Relaxed structures: Mg2SnBr6

In a sheet of Mg2SnBr6, every Sn atom was replaced by Ge or Pb. Each began in the structure of Mg2SnBr6, and the atoms and the in-plane lattice relaxed within its symmetry.

A sheet of Mg2GeBr6, relaxed in PBEsol (VASP):
9
Lattice="10.3013 -0.05 0 -0.7044 3.7942 0 0 0 16.2107" pbc="T T F"
Br 0.875 2.125 6.533
Br 4.431 0.823 6.612
Br 7.294 3.317 6.586
Ge 0 0 8.105
Mg 6.599 1.225 8.107
Mg 2.997 2.519 8.103
Br 2.303 0.428 9.625
Br 5.165 2.922 9.599
Br 8.722 1.619 9.677

A sheet of Mg2PbBr6, relaxed in PBEsol (VASP):
9
Lattice="10.7684 -0.005 0 -0.7194 3.8749 0 0 0 16.3081" pbc="T T F"
Br 1.148 2.217 6.502
Br 7.491 3.395 6.642
Br 4.668 0.867 6.673
Mg 3.223 2.603 8.139
Pb 0 0 8.154
Mg 6.826 1.267 8.169
Br 5.381 3.003 9.635
Br 2.558 0.475 9.666
Br 8.901 1.653 9.806

A sheet of Mg2GeBr6, held on the lattice of Mg2SnBr6, relaxed in PBEsol (VASP):
9
Lattice="10.6859 -0.0079 0 -0.715 3.851 0 0 0 16.3529" pbc="T T F"
Br 4.606 0.855 6.717
Br 0.928 2.164 6.657
Br 7.585 3.4 6.706
Ge 0 0 8.176
Mg 6.842 1.27 8.178
Mg 3.129 2.573 8.175
Br 2.386 0.443 9.647
Br 5.364 2.988 9.636
Br 9.043 1.679 9.696
